Relaxed structures: Ti2Pt2GeSi

In Ti2Pt2GeSi, one Ge atom in 4 was replaced by P or As. All runs used one cell of 24 atoms, in which the atoms and the lattice relaxed.

P substituting for Ge in Ti2Pt2GeSi (P-4m2), 1 in 4, relaxed in PBE (Quantum ESPRESSO):
{"group": "I-4m2", "cell": {"a": 8.378, "c": 11.859}, "sites": [["Ge", "2b", 0, 0, 0.5], ["Ge", "4f", 0, 0.5, 0.5004], ["P", "2a", 0, 0, 0], ["Pt", "8i", 0, 0.2465, 0.1271], ["Pt", "8i", 0, 0.2494, 0.6285], ["Si", "8h", 0.2493, 0.2507, 0.75], ["Ti", "2c", 0, 0.5, 0.25], ["Ti", "2d", 0, 0.5, 0.75], ["Ti", "4e", 0, 0, 0.2504], ["Ti", "8g", 0.2497, 0.2497, 0.5]]}

As substituting for Ge in Ti2Pt2GeSi (P-4m2), 1 in 4, spin-polarized, relaxed in PBE (Quantum ESPRESSO):
{"group": "I-4m2", "cell": {"a": 8.4, "c": 11.906}, "sites": [["As", "2a", 0, 0, 0], ["Ge", "2b", 0, 0, 0.5], ["Ge", "4f", 0, 0.5, 0.5005], ["Pt", "8i", 0, 0.2496, 0.6285], ["Pt", "8i", 0, 0.2506, 0.1296], ["Si", "8h", 0.2491, 0.2509, 0.75], ["Ti", "2c", 0, 0.5, 0.25], ["Ti", "2d", 0, 0.5, 0.75], ["Ti", "4e", 0, 0, 0.2515], ["Ti", "8g", 0.2488, 0.2488, 0.5]]}
